Relaxed structures from a DFT study of ZnO (P63mc) with Nb on 2.08% of the Zn sites (8.8×10²⁰ cm⁻³); periodic array of neutral dopants, at the undoped r2SCAN lattice

They can include metastable forms, forms that only their symmetry keeps from distorting, and reference structures, such as a clean host or a free molecule. Many lattices were held, and may come from another functional.

A doped cell (1 Nb, 48 O and 47 Zn atoms, net moment 1.1 μB), relaxed in r2SCAN on the undoped crystal's lattice:
96
Lattice="0 0 -10.4233 -9.7064 -5.604 0 -9.7064 5.604 0" pbc="T T T"
Zn -13.054 -3.646 -10.368
Zn -9.644 -3.648 -10.388
Zn -17.688 -0.924 -10.388
Zn -4.918 -0.929 -10.392
Zn -9.684 1.726 -10.368
Zn -12.97 1.81 -10.392
O -1.599 -0.923 -8.647
O -6.477 -3.74 -8.465
O -14.558 -0.929 -8.459
O -11.324 -0.931 -8.46
O -8.083 -0.936 -8.459
O -6.468 1.867 -8.46
O -9.719 -3.744 -8.44
O -4.83 -0.939 -8.438
O -12.935 1.891 -8.438
O -9.711 1.877 -8.422
O -3.23 1.86 -8.422
O -8.102 4.663 -8.44
Zn -11.322 -4.654 -7.776
Zn -8.082 -4.666 -7.811
Zn -16.164 -1.874 -7.819
Zn -12.941 -1.852 -7.813
Zn -9.705 -1.853 -7.819
Zn -6.47 -1.876 -7.823
Zn -3.224 -1.861 -7.791
Zn -14.566 0.939 -7.823
Zn -11.332 0.922 -7.803
Zn -8.075 0.927 -7.813
Zn -4.867 0.933 -7.803
Zn -9.692 3.729 -7.776
O -6.466 -1.871 -5.853
O -14.56 0.94 -5.853
O -8.087 -4.669 -5.844
O -12.94 -1.866 -5.845
O -9.706 -1.867 -5.849
O -3.199 -1.847 -5.816
O -11.327 0.928 -5.838
O -8.087 0.934 -5.845
O -4.86 0.934 -5.838
O -1.618 0.902 -5.808
O -6.47 3.736 -5.849
O -9.734 3.752 -5.808
Zn -9.692 -3.725 -5.231
Zn -6.467 -3.734 -5.221
Zn -17.778 -0.927 -5.231
Zn -14.559 -0.927 -5.229
Zn -11.323 -0.94 -5.217
Zn -8.083 -0.937 -5.229
Zn -4.862 -0.931 -5.231
Zn -9.707 1.848 -5.233
Zn -12.944 1.859 -5.231
Zn -6.476 1.872 -5.217
Zn -3.253 1.878 -5.233
Zn -1.615 -0.932 -5.099
O -14.56 -0.928 -3.253
O -8.084 -0.937 -3.253
O -12.968 -3.72 -3.244
O -9.69 -3.719 -3.241
O -6.474 -3.738 -3.243
O -17.773 -0.929 -3.241
O -11.325 -0.937 -3.24
O -4.869 -0.929 -3.245
O -9.705 1.837 -3.244
O -12.945 1.852 -3.245
O -6.474 1.869 -3.24
O -1.602 -0.925 -2.987
Zn -11.33 -4.565 -2.713
Zn -3.309 -1.911 -2.681
Zn -9.618 3.678 -2.713
Zn -8.082 -4.666 -2.621
Zn -16.152 -1.875 -2.626
Zn -6.485 -1.876 -2.626
Zn -12.95 -1.845 -2.625
Zn -9.699 -1.842 -2.626
Zn -14.573 0.926 -2.626
Zn -11.331 0.921 -2.618
Zn -8.073 0.915 -2.625
Zn -4.868 0.935 -2.618
O -8.135 -4.697 -0.633
O -11.375 -4.605 -0.607
O -6.469 -1.887 -0.645
O -3.219 -1.858 -0.63
O -12.947 -1.847 -0.645
O -9.713 -1.845 -0.645
O -14.575 0.945 -0.645
O -8.073 0.919 -0.645
O -4.841 0.912 -0.634
O -11.337 0.955 -0.634
O -9.676 3.66 -0.607
O -6.455 3.718 -0.645
Nb -1.531 -0.884 -0.246
Zn -6.491 -3.747 -0.011
Zn -14.561 -0.917 -0.006
Zn -11.334 -0.924 -0.007
Zn -8.075 -0.944 -0.006
Zn -6.468 1.854 -0.007

A doped cell (1 Nb, 48 O and 47 Zn atoms, net moment 1.4 μB), relaxed in r2SCAN on the undoped crystal's lattice:
96
Lattice="0 0 -10.4233 -9.7064 -5.604 0 -9.7064 5.604 0" pbc="T T T"
Zn -13 -3.663 -10.389
Zn -9.648 -3.663 -10.389
Zn -17.703 -0.92 -10.389
Zn -4.945 -0.92 -10.389
Zn -12.976 1.781 -10.389
Zn -9.672 1.781 -10.389
O -1.618 -0.934 -8.61
O -6.474 -3.738 -8.462
O -14.56 -0.934 -8.456
O -11.324 -0.93 -8.462
O -8.089 -0.934 -8.456
O -6.468 1.866 -8.462
O -9.717 -3.745 -8.433
O -4.84 -0.939 -8.433
O -12.939 1.882 -8.433
O -9.709 1.882 -8.433
O -3.225 1.859 -8.433
O -8.102 4.665 -8.433
Zn -8.081 -4.666 -7.811
Zn -12.939 -1.858 -7.819
Zn -9.709 -1.858 -7.819
Zn -6.478 -1.876 -7.819
Zn -3.233 -1.867 -7.787
Zn -14.57 0.932 -7.819
Zn -11.324 0.925 -7.811
Zn -8.079 0.932 -7.819
Zn -4.861 0.938 -7.811
Zn -1.618 0.931 -7.787
Zn -9.709 3.737 -7.787
Zn -6.464 3.728 -7.819
O -8.085 -4.668 -5.843
O -12.94 -1.867 -5.849
O -9.709 -1.867 -5.849
O -6.47 -1.87 -5.849
O -3.206 -1.851 -5.81
O -14.561 0.936 -5.849
O -11.324 0.93 -5.843
O -8.087 0.936 -5.849
O -4.857 0.936 -5.843
O -1.618 0.9 -5.81
O -6.472 3.734 -5.849
O -9.736 3.753 -5.81
Zn -12.954 -3.728 -5.233
Zn -9.694 -3.728 -5.233
Zn -6.468 -3.734 -5.218
Zn -17.782 -0.928 -5.233
Zn -14.56 -0.934 -5.229
Zn -11.324 -0.938 -5.218
Zn -8.089 -0.934 -5.229
Zn -4.866 -0.928 -5.233
Zn -12.943 1.853 -5.233
Zn -9.705 1.853 -5.233
Zn -6.474 1.87 -5.218
Zn -1.618 -0.934 -5.099
O -14.56 -0.934 -3.253
O -8.089 -0.934 -3.253
O -12.961 -3.722 -3.246
O -9.687 -3.722 -3.246
O -6.47 -3.735 -3.24
O -17.773 -0.925 -3.246
O -11.324 -0.935 -3.24
O -4.875 -0.925 -3.246
O -12.945 1.845 -3.246
O -9.704 1.845 -3.246
O -6.472 1.869 -3.24
O -1.618 -0.934 -3.002
Zn -11.324 -4.573 -2.688
Zn -3.319 -1.916 -2.688
Zn -9.623 3.688 -2.688
Zn -8.08 -4.665 -2.617
Zn -16.158 -1.873 -2.625
Zn -6.49 -1.873 -2.625
Zn -12.947 -1.849 -2.625
Zn -9.701 -1.849 -2.625
Zn -14.574 0.92 -2.625
Zn -11.324 0.924 -2.617
Zn -8.075 0.92 -2.625
Zn -4.862 0.939 -2.617
O -8.115 -4.685 -0.632
O -11.324 -4.596 -0.63
O -6.487 -1.882 -0.644
O -3.3 -1.905 -0.63
O -12.938 -1.847 -0.644
O -9.711 -1.847 -0.644
O -14.58 0.927 -0.644
O -8.069 0.927 -0.644
O -4.827 0.919 -0.632
O -11.324 0.965 -0.632
O -9.642 3.699 -0.63
O -6.455 3.722 -0.644
Nb -1.618 -0.934 -0.252
Zn -6.485 -3.744 -0.009
Zn -14.56 -0.934 -0.004
Zn -11.324 -0.918 -0.009
Zn -8.089 -0.934 -0.004
Zn -6.457 1.86 -0.009
